Relaxed structures: HfTiIr4Zn2

Biaxial strain was applied to HfTiIr4Zn2 in the (001) plane. Positive strain is tensile. The atoms and the rest of the lattice relaxed, so that the only stress is the imposed one.

HfTiIr4Zn2 (I-4m2), -1.6% biaxial strain in the (001) plane, relaxed in r2SCAN (VASP):
{"group": "I-4m2", "cell": {"a": 6.074, "c": 12.838}, "sites": [["Hf", "2b", 0, 0, 0.5], ["Hf", "2d", 0, 0.5, 0.75], ["Ir", "16j", 0.2428, 0.2479, 0.1239], ["Ti", "4f", 0, 0.5, 0.5019], ["Zn", "2a", 0, 0, 0], ["Zn", "2c", 0, 0.5, 0.25], ["Zn", "4e", 0, 0, 0.2563]]}

HfTiIr4Zn2 (I-4m2), -1.6% biaxial strain in the (001) plane, relaxed in PBEsol (VASP):
{"group": "I-4m2", "cell": {"a": 5.952, "c": 13.136}, "sites": [["Hf", "2b", 0, 0, 0.5], ["Hf", "2d", 0, 0.5, 0.75], ["Ir", "16j", 0.2405, 0.2476, 0.1241], ["Ti", "4f", 0, 0.5, 0.5053], ["Zn", "2a", 0, 0, 0], ["Zn", "2c", 0, 0.5, 0.25], ["Zn", "4e", 0, 0, 0.258]]}

HfTiIr4Zn2 (I-4m2), -0.8% biaxial strain in the (001) plane, relaxed in r2SCAN (VASP):
{"group": "I-4m2", "cell": {"a": 6.124, "c": 12.652}, "sites": [["Hf", "2b", 0, 0, 0.5], ["Hf", "2d", 0, 0.5, 0.75], ["Ir", "16j", 0.2433, 0.248, 0.1239], ["Ti", "4f", 0, 0.5, 0.5005], ["Zn", "2a", 0, 0, 0], ["Zn", "2c", 0, 0.5, 0.25], ["Zn", "4e", 0, 0, 0.2558]]}

HfTiIr4Zn2 (I-4m2), -0.8% biaxial strain in the (001) plane, relaxed in PBEsol (VASP):
{"group": "I-4m2", "cell": {"a": 6.0, "c": 12.946}, "sites": [["Hf", "2b", 0, 0, 0.5], ["Hf", "2d", 0, 0.5, 0.75], ["Ir", "16j", 0.2411, 0.2476, 0.1241], ["Ti", "4f", 0, 0.5, 0.5038], ["Zn", "2a", 0, 0, 0], ["Zn", "2c", 0, 0.5, 0.25], ["Zn", "4e", 0, 0, 0.2575]]}

HfTiIr4Zn2 (I-4m2), +0.8% biaxial strain in the (001) plane, relaxed in r2SCAN (VASP):
{"group": "I-4m2", "cell": {"a": 6.223, "c": 12.326}, "sites": [["Hf", "2b", 0, 0, 0.5], ["Hf", "2d", 0, 0.5, 0.75], ["Ir", "16j", 0.2441, 0.2485, 0.124], ["Ti", "4f", 0, 0.5, 0.002], ["Zn", "2a", 0, 0, 0], ["Zn", "2c", 0, 0.5, 0.25], ["Zn", "4e", 0, 0, 0.2548]]}

HfTiIr4Zn2 (I-4m2), +0.8% biaxial strain in the (001) plane, relaxed in PBEsol (VASP):
{"group": "I-4m2", "cell": {"a": 6.097, "c": 12.571}, "sites": [["Hf", "2b", 0, 0, 0.5], ["Hf", "2d", 0, 0.5, 0.75], ["Ir", "16j", 0.2421, 0.2479, 0.1242], ["Ti", "4f", 0, 0.5, 0.501], ["Zn", "2a", 0, 0, 0], ["Zn", "2c", 0, 0.5, 0.25], ["Zn", "4e", 0, 0, 0.2565]]}

HfTiIr4Zn2 (I-4m2), +1.6% biaxial strain in the (001) plane, relaxed in r2SCAN (VASP):
{"group": "I-4m2", "cell": {"a": 6.272, "c": 12.213}, "sites": [["Hf", "2b", 0, 0, 0.5], ["Hf", "2d", 0, 0.5, 0.75], ["Ir", "16j", 0.2446, 0.2488, 0.1241], ["Ti", "4f", 0, 0.5, 0.003], ["Zn", "2a", 0, 0, 0], ["Zn", "2c", 0, 0.5, 0.25], ["Zn", "4e", 0, 0, 0.254]]}

HfTiIr4Zn2 (I-4m2), +1.6% biaxial strain in the (001) plane, relaxed in PBEsol (VASP):
{"group": "I-4m2", "cell": {"a": 6.145, "c": 12.378}, "sites": [["Hf", "2b", 0, 0, 0.5], ["Hf", "2d", 0, 0.5, 0.75], ["Ir", "16j", 0.2425, 0.2482, 0.1242], ["Ti", "4f", 0, 0.5, 0.0004], ["Zn", "2a", 0, 0, 0], ["Zn", "2c", 0, 0.5, 0.25], ["Zn", "4e", 0, 0, 0.256]]}

HfTiIr4Zn2 (I-4m2), +1.6% biaxial strain in the (001) plane, other dimensions held, relaxed in r2SCAN (VASP):
{"group": "I-4m2", "cell": {"a": 6.272, "c": 12.455}, "sites": [["Hf", "2b", 0, 0, 0.5], ["Hf", "2d", 0, 0.5, 0.75], ["Ir", "16j", 0.2449, 0.2484, 0.1236], ["Ti", "4f", 0, 0.5, 0.002], ["Zn", "2a", 0, 0, 0], ["Zn", "2c", 0, 0.5, 0.25], ["Zn", "4e", 0, 0, 0.2547]]}

HfTiIr4Zn2 (I-4m2), +1.6% biaxial strain in the (001) plane, other dimensions held, relaxed in PBEsol (VASP):
{"group": "I-4m2", "cell": {"a": 6.145, "c": 12.765}, "sites": [["Hf", "2b", 0, 0, 0.5], ["Hf", "2d", 0, 0.5, 0.75], ["Ir", "16j", 0.243, 0.2476, 0.1236], ["Ti", "4f", 0, 0.5, 0.5013], ["Zn", "2a", 0, 0, 0], ["Zn", "2c", 0, 0.5, 0.25], ["Zn", "4e", 0, 0, 0.2565]]}
